Relaxed structures: MoSi3C4

Films of MoSi3C4 with (010) faces were cut to different thicknesses. Each has the bulk's composition, and bare surfaces. Indices refer to the conventional cell of the ordered crystal (Cm). The in-plane lattice was held at the bulk's, and all atoms relaxed.

MoSi3C4 (Cm), relaxed in r2SCAN:
{"group": "Cm", "cell": {"a": 10.597, "b": 3.058, "c": 5.518, "beta": 98.87}, "sites": [["C", "2a", 0.0053, 0, 0.0073], ["C", "2a", 0.2551, 0.5, 0.2305], ["C", "2a", 0.2605, 0, 0.773], ["C", "2a", 0.4851, 0, 0.5019], ["Mo", "2a", 0.1806, 0.5, 0.54], ["Si", "2a", 0.1881, 0, 0.0608], ["Si", "2a", 0.4358, 0.5, 0.3125], ["Si", "2a", 0.4394, 0, 0.8241]]}

MoSi3C4 (Cm), relaxed in PBEsol:
{"group": "Cm", "cell": {"a": 10.561, "b": 3.064, "c": 5.5, "beta": 98.85}, "sites": [["C", "2a", 0.0039, 0, 0.0046], ["C", "2a", 0.2537, 0.5, 0.2324], ["C", "2a", 0.2593, 0, 0.7708], ["C", "2a", 0.4871, 0, 0.4995], ["Mo", "2a", 0.1834, 0.5, 0.5483], ["Si", "2a", 0.1861, 0, 0.0635], ["Si", "2a", 0.436, 0.5, 0.3106], ["Si", "2a", 0.4404, 0, 0.8203]]}

The (010) surface of MoSi3C4 (Cm), 4.6 Å film, relaxed in r2SCAN:
24
Lattice="5.5189 -0.0014 0 -1.6324 10.4688 0 0 0 16.0655" pbc="T T F"
C 0.767 2.485 6.411
C 4.633 5.217 6.485
C 2.832 7.782 6.556
Mo 1.118 8.551 6.61
C 1.177 10.44 6.601
Si 1.179 0.788 6.829
Si 4.809 3.453 6.787
Si 3.044 5.971 6.756
Si 3.807 0.681 8.034
C 3.713 2.563 8.036
Mo 1.686 3.117 8.032
C 1.87 5.288 8.032
Si 0.05 5.818 8.032
C -0.068 7.725 8.032
Si 3.751 8.517 8.033
C 3.895 10.378 8.034
Si 1.18 0.788 9.238
Si 4.812 3.454 9.28
Si 3.044 5.97 9.31
C 2.832 7.781 9.509
Mo 1.118 8.549 9.454
C 1.177 10.439 9.465
C 4.634 5.218 9.58
C 0.77 2.485 9.655

The (010) surface of MoSi3C4 (Cm), 4.6 Å film, relaxed in PBEsol:
24
Lattice="5.5002 -0.0005 0 -1.6252 10.4359 0 0 0 16.0655" pbc="T T F"
C 0.78 2.481 6.413
C 4.625 5.203 6.485
C 2.817 7.758 6.55
Mo 1.107 8.523 6.616
C 1.187 10.41 6.597
Si 3.026 5.95 6.749
Si 1.179 0.78 6.816
Si 4.785 3.433 6.766
Si 3.801 0.672 8.033
C 3.693 2.554 8.035
Mo 1.707 3.136 8.032
C 1.852 5.258 8.032
Si 0.041 5.811 8.033
C -0.072 7.705 8.032
Si 3.723 8.495 8.033
C -1.605 10.348 8.033
Si 1.179 0.779 9.25
Si 4.787 3.433 9.301
Si 3.026 5.949 9.316
Mo 1.107 8.522 9.449
C 2.817 7.757 9.515
C 1.187 10.409 9.469
C 4.625 5.203 9.58
C 0.782 2.481 9.653

The (010) surface of MoSi3C4 (Cm), 6.1 Å film, relaxed in r2SCAN:
32
Lattice="5.5189 -0.0014 0 -1.6324 10.4688 0 0 0 17.5976" pbc="T T F"
C 4.629 5.14 6.522
C 2.863 7.759 6.49
Mo 1.139 8.578 6.542
C 2.714 0.026 6.615
C 0.924 2.556 6.566
Si 3.06 5.977 6.699
Si 1.099 0.796 6.81
Si 4.866 3.38 6.765
Si 0.065 5.83 7.928
C -0.059 7.72 7.908
Si 3.73 8.512 7.946
Si 3.731 0.657 7.997
C 3.774 2.552 8.02
C 1.897 5.322 7.982
C 3.862 10.412 8.032
Mo 1.892 3.286 8.212
Mo 1.076 8.52 9.386
C 2.714 0.088 9.616
C 4.679 5.179 9.565
Si 2.915 5.892 9.601
C 2.959 7.786 9.579
Si 0.881 0.596 9.669
C 0.757 2.485 9.689
Si 4.546 3.278 9.652
Si 0.282 6.03 10.789
Si 4.049 8.615 10.834
Si 3.878 0.741 10.9
C 1.896 5.261 10.983
C 0.106 7.79 11.032
C 3.68 2.523 11.108
Mo 1.956 3.344 11.054
C 3.814 10.375 11.076

The (010) surface of MoSi3C4 (Cm), 6.1 Å film, relaxed in PBEsol:
32
Lattice="5.5002 -0.0005 0 -1.6252 10.4359 0 0 0 17.5976" pbc="T T F"
C 4.633 5.135 6.501
C 2.846 7.744 6.478
Mo 1.121 8.542 6.539
C 2.714 0.014 6.612
C 0.934 2.552 6.564
Si 3.061 5.964 6.709
Si 1.101 0.789 6.824
Si 4.856 3.376 6.775
Si 0.071 5.81 7.931
C -0.065 7.699 7.91
Si 3.717 0.652 8.008
C 3.75 2.546 8.02
C 1.898 5.298 7.987
Si 3.7 8.492 7.952
C 3.851 10.381 8.045
Mo 1.874 3.271 8.212
Mo 1.061 8.489 9.386
C 2.71 0.081 9.612
Si 4.513 3.274 9.646
C 4.665 5.164 9.553
Si 2.905 5.87 9.59
C 2.938 7.764 9.578
Si 0.883 0.592 9.666
C 0.748 2.481 9.688
Si 0.288 6.007 10.775
Si 4.044 8.593 10.823
Si 3.874 0.746 10.889
C 1.901 5.233 10.986
C 0.122 7.769 11.034
C 3.658 2.526 11.12
Mo 1.933 3.324 11.059
C 3.82 10.353 11.096

The (010) surface of MoSi3C4 (Cm), 7.7 Å film, relaxed in r2SCAN:
40
Lattice="5.5189 -0.0014 0 -1.6324 10.4688 0 0 0 19.1296" pbc="T T F"
C 0.935 2.558 6.462
C 4.639 5.173 6.535
C 2.881 7.778 6.545
Mo 1.13 8.547 6.574
C 1.056 10.447 6.609
Si 1.075 0.785 6.733
Si 4.888 3.402 6.707
Si 3.066 5.994 6.718
Si 3.717 0.648 7.984
C 3.79 2.541 7.956
C 1.878 5.334 8
Si 0.052 5.853 7.985
C 0.01 7.76 8.048
Si 3.787 8.508 7.982
C 3.857 10.412 8.018
Mo 1.906 3.274 8.125
C 2.767 0.15 9.565
Si 0.891 0.587 9.565
C 0.773 2.458 9.565
Si 4.537 3.275 9.565
C 4.682 5.196 9.565
Si 2.877 5.881 9.565
C 3.002 7.812 9.565
Mo 1.151 8.573 9.565
Mo 1.906 3.274 11.005
Si 3.717 0.648 11.146
C 1.878 5.334 11.13
Si 0.052 5.853 11.145
C 0.01 7.76 11.082
Si 3.787 8.508 11.148
C 3.857 10.412 11.112
C 3.79 2.541 11.174
Si 1.075 0.785 12.397
Si 4.888 3.402 12.423
Si 3.066 5.994 12.412
C 1.056 10.447 12.521
C 4.639 5.173 12.595
C 2.881 7.778 12.585
Mo 1.13 8.547 12.556
C 0.935 2.558 12.668

The (010) surface of MoSi3C4 (Cm), 7.7 Å film, relaxed in PBEsol:
40
Lattice="5.5002 -0.0005 0 -1.6252 10.4359 0 0 0 19.1296" pbc="T T F"
C 0.938 2.545 6.469
C 4.644 5.177 6.515
C 2.858 7.763 6.539
Mo 1.108 8.51 6.57
C 1.073 10.403 6.603
Si 1.083 0.769 6.743
Si 4.878 3.409 6.725
Si 3.061 5.978 6.731
Si 3.707 0.649 7.989
C 3.765 2.546 7.955
C 1.881 5.302 8.005
Si 0.059 5.833 7.991
Si 3.763 8.487 7.985
C 3.847 10.38 8.021
Mo 1.877 3.248 8.108
C 0.015 7.741 8.059
C 2.761 0.147 9.565
Si 0.894 0.581 9.565
C 0.764 2.45 9.565
Si 4.519 3.277 9.565
C 4.67 5.182 9.565
Si 2.876 5.862 9.565
C 2.982 7.787 9.565
Mo 1.139 8.548 9.565
Mo 1.877 3.248 11.022
Si 3.707 0.649 11.14
C 1.881 5.303 11.125
Si 0.059 5.833 11.139
C 0.015 7.741 11.071
Si 3.763 8.487 11.145
C 3.847 10.38 11.109
C 3.765 2.546 11.175
Si 1.083 0.769 12.387
Si 4.878 3.409 12.405
Si 3.061 5.978 12.399
C 1.073 10.403 12.527
C 4.644 5.178 12.615
C 2.858 7.763 12.591
Mo 1.108 8.51 12.561
C 0.938 2.545 12.662
